Relaxed structures: Zr4SnPN2

Films of Zr4SnPN2 with (11-20) faces were cut to different thicknesses. Each has the bulk's composition, and bare surfaces. Indices refer to the conventional cell of the ordered crystal (P-6m2). The in-plane lattice was held at the bulk's, and all atoms relaxed.

Zr4SnPN2 (P-6m2), relaxed in r2SCAN+rVV10:
{"group": "P-6m2", "cell": {"a": 3.364, "c": 13.202}, "sites": [["N", "2h", "1/3", "2/3", 0.2704], ["P", "1b", 0, 0, 0.5], ["Sn", "1e", "2/3", "1/3", 0], ["Zr", "2g", 0, 0, 0.1789], ["Zr", "2i", "2/3", "1/3", 0.3647]]}

The (11-20) surface of Zr4SnPN2 (P-6m2), 5.0 Å film, relaxed in r2SCAN:
24
Lattice="13.2252 0 0 0 5.8442 0 0 0 16.3336" pbc="T T F"
P 6.613 1.189 6.165
Zr 2.562 0.837 6.65
Zr 10.663 0.837 6.65
Sn 0 2.544 6.599
Zr 4.786 3.052 6.555
Zr 8.439 3.052 6.555
N 3.63 4.879 6.657
N 9.595 4.879 6.657
Zr 5.027 0.119 8.167
Zr 8.198 0.119 8.167
N 3.684 2.026 8.167
N 9.541 2.026 8.167
Zr 2.36 3.923 8.167
P 6.613 3.879 8.167
Zr 10.865 3.923 8.167
Sn 0 5.73 8.167
Zr 2.562 0.837 9.684
Zr 10.663 0.837 9.684
Sn 0 2.544 9.734
N 3.63 4.879 9.677
N 9.595 4.879 9.677
Zr 4.786 3.052 9.779
Zr 8.439 3.052 9.779
P 6.613 1.189 10.168

The (11-20) surface of Zr4SnPN2 (P-6m2), 5.0 Å film, relaxed in PBEsol:
24
Lattice="13.1902 0 0 0 5.774 0 0 0 16.3336" pbc="T T F"
P 6.595 1.169 6.205
Sn 0 2.557 6.625
Zr 4.773 3.014 6.581
Zr 8.417 3.014 6.581
Zr 2.539 0.829 6.668
Zr 10.651 0.829 6.668
N 3.621 4.831 6.658
N 9.569 4.831 6.658
Zr 4.999 0.117 8.167
Zr 8.191 0.117 8.167
N 3.668 1.979 8.167
N 9.522 1.979 8.167
P 6.595 3.818 8.167
Zr 2.373 3.855 8.167
Zr 10.817 3.855 8.167
Sn 0 5.646 8.167
Zr 2.539 0.829 9.665
Zr 10.651 0.829 9.665
Sn 0 2.557 9.708
N 3.621 4.831 9.676
N 9.569 4.831 9.676
Zr 4.773 3.014 9.753
Zr 8.417 3.014 9.753
P 6.595 1.169 10.129

The (11-20) surface of Zr4SnPN2 (P-6m2), 6.7 Å film, relaxed in r2SCAN:
32
Lattice="13.2252 0 0 0 5.8442 0 0 0 18.0004" pbc="T T F"
P 6.613 1.225 6.24
Sn 0 2.61 6.362
Zr 2.465 0.817 6.573
Zr 10.761 0.817 6.573
Zr 4.733 3.035 6.577
Zr 8.492 3.035 6.577
N 3.576 4.862 6.664
N 9.649 4.862 6.664
Sn 0 5.776 7.929
Zr 4.886 0.083 8.129
Zr 8.339 0.083 8.129
N 3.588 1.975 8.141
N 9.637 1.975 8.141
P 6.613 3.92 8.087
Zr 2.337 3.892 8.175
Zr 10.888 3.892 8.175
Zr 2.337 0.97 9.826
Zr 10.888 0.97 9.826
P 6.613 0.998 9.913
Zr 4.886 3.005 9.872
Zr 8.339 3.005 9.872
N 3.588 4.897 9.86
N 9.637 4.897 9.86
Sn 0 2.854 10.072
N 3.576 1.94 11.336
N 9.649 1.94 11.336
Zr 4.733 0.113 11.423
Zr 8.492 0.113 11.423
Zr 2.465 3.739 11.428
Zr 10.761 3.739 11.428
Sn 0 5.532 11.638
P 6.613 4.147 11.76

The (11-20) surface of Zr4SnPN2 (P-6m2), 6.7 Å film, relaxed in PBEsol:
32
Lattice="13.1902 0 0 0 5.774 0 0 0 18.0004" pbc="T T F"
P 6.595 1.201 6.319
Sn 0 2.644 6.487
Zr 2.446 0.802 6.615
Zr 10.744 0.802 6.615
Zr 4.724 3.002 6.608
Zr 8.466 3.002 6.608
N 3.563 4.805 6.666
N 9.627 4.805 6.666
Sn 0 5.684 7.97
Zr 4.868 0.076 8.139
Zr 8.323 0.076 8.139
N 3.578 1.948 8.146
N 9.612 1.948 8.146
P 6.595 3.862 8.1
Zr 2.351 3.842 8.194
Zr 10.84 3.842 8.194
Zr 2.351 0.955 9.806
Zr 10.84 0.955 9.806
P 6.595 0.975 9.9
Zr 4.868 2.963 9.862
Zr 8.323 2.963 9.862
N 3.578 4.835 9.855
N 9.612 4.835 9.855
Sn 0 2.797 10.03
N 3.563 1.918 11.335
N 9.627 1.918 11.335
Zr 4.724 0.115 11.392
Zr 8.466 0.115 11.392
Zr 2.446 3.689 11.385
Zr 10.744 3.689 11.385
Sn 0 5.531 11.513
P 6.595 4.088 11.681

The (11-20) surface of Zr4SnPN2 (P-6m2), 8.3 Å film, relaxed in r2SCAN:
40
Lattice="13.2252 0 0 0 5.8442 0 0 0 19.6672" pbc="T T F"
P 6.613 1.196 6.197
Sn 0 2.637 6.457
Zr 2.457 0.84 6.632
Zr 10.768 0.84 6.632
Zr 4.745 3.034 6.551
Zr 8.481 3.034 6.551
N 3.572 4.867 6.658
N 9.653 4.867 6.658
Zr 4.94 0.08 8.057
Zr 8.285 0.08 8.057
N 3.601 1.974 8.137
N 9.625 1.974 8.137
P 6.613 3.891 8.077
Sn 0 5.802 8.062
Zr 2.339 3.89 8.153
Zr 10.887 3.89 8.153
Zr 2.438 0.927 9.834
Zr 10.787 0.927 9.834
P 6.613 1.032 9.834
Sn 0 2.777 9.834
Zr 4.821 2.961 9.834
Zr 8.404 2.961 9.834
N 3.607 4.883 9.834
N 9.618 4.883 9.834
N 3.601 1.974 11.53
N 9.625 1.974 11.53
Zr 2.339 3.89 11.514
Zr 10.887 3.89 11.514
Zr 4.94 0.08 11.611
Zr 8.285 0.08 11.611
P 6.613 3.891 11.59
Sn 0 5.802 11.605
Zr 2.457 0.84 13.035
Zr 10.768 0.84 13.035
N 3.572 4.867 13.009
N 9.653 4.867 13.009
Zr 4.745 3.034 13.116
Zr 8.481 3.034 13.116
Sn 0 2.637 13.21
P 6.613 1.196 13.47

The (11-20) surface of Zr4SnPN2 (P-6m2), 8.3 Å film, relaxed in PBEsol:
40
Lattice="13.1902 0 0 0 5.774 0 0 0 19.6672" pbc="T T F"
P 6.595 1.188 6.288
Sn 0 2.641 6.499
Zr 4.732 3.002 6.596
Zr 8.458 3.002 6.596
Zr 2.441 0.826 6.657
Zr 10.749 0.826 6.657
N 3.558 4.814 6.672
N 9.633 4.814 6.672
Zr 4.908 0.069 8.104
Zr 8.282 0.069 8.104
N 3.581 1.939 8.148
N 9.609 1.939 8.148
P 6.595 3.833 8.115
Sn 0 5.727 8.077
Zr 2.341 3.838 8.179
Zr 10.849 3.838 8.179
Zr 2.423 0.928 9.834
Zr 10.767 0.928 9.834
P 6.595 1.025 9.834
Sn 0 2.761 9.834
Zr 4.794 2.914 9.834
Zr 8.396 2.914 9.834
N 3.588 4.828 9.834
N 9.602 4.828 9.834
N 3.581 1.939 11.519
N 9.609 1.939 11.519
Zr 2.341 3.838 11.489
Zr 10.849 3.838 11.489
Zr 4.908 0.069 11.563
Zr 8.282 0.069 11.563
P 6.595 3.833 11.552
Sn 0 5.727 11.591
Zr 2.441 0.826 13.01
Zr 10.749 0.826 13.01
N 3.558 4.814 12.996
N 9.633 4.814 12.996
Zr 4.732 3.002 13.071
Zr 8.458 3.002 13.071
Sn 0 2.641 13.168
P 6.595 1.188 13.38

The (11-20) surface of Zr4SnPN2 (P-6m2), 8.3 Å film, relaxed in r2SCAN+rVV10:
40
Lattice="13.2003 0 0 0 5.828 0 0 0 19.6672" pbc="T T F"
P 6.6 1.184 6.205
Sn 0 2.645 6.469
Zr 2.447 0.838 6.634
Zr 10.753 0.838 6.634
Zr 4.735 3.025 6.552
Zr 8.466 3.025 6.552
N 3.564 4.853 6.662
N 9.637 4.853 6.662
Zr 4.928 0.077 8.065
Zr 8.273 0.077 8.065
N 3.592 1.967 8.138
N 9.608 1.967 8.138
P 6.6 3.875 8.082
Sn 0 5.792 8.074
Zr 2.332 3.878 8.16
Zr 10.868 3.878 8.16
Zr 2.43 0.927 9.834
Zr 10.77 0.927 9.834
P 6.6 1.027 9.834
Sn 0 2.775 9.834
Zr 4.812 2.951 9.834
Zr 8.389 2.951 9.834
N 3.602 4.871 9.834
N 9.598 4.871 9.834
N 3.592 1.967 11.529
N 9.608 1.967 11.529
Zr 2.332 3.878 11.508
Zr 10.868 3.878 11.508
Zr 4.928 0.077 11.602
Zr 8.273 0.077 11.602
P 6.6 3.875 11.586
Sn 0 5.792 11.593
Zr 2.447 0.838 13.034
Zr 10.753 0.838 13.034
N 3.564 4.853 13.006
N 9.637 4.853 13.006
Zr 4.735 3.025 13.115
Zr 8.466 3.025 13.115
Sn 0 2.645 13.198
P 6.6 1.184 13.462
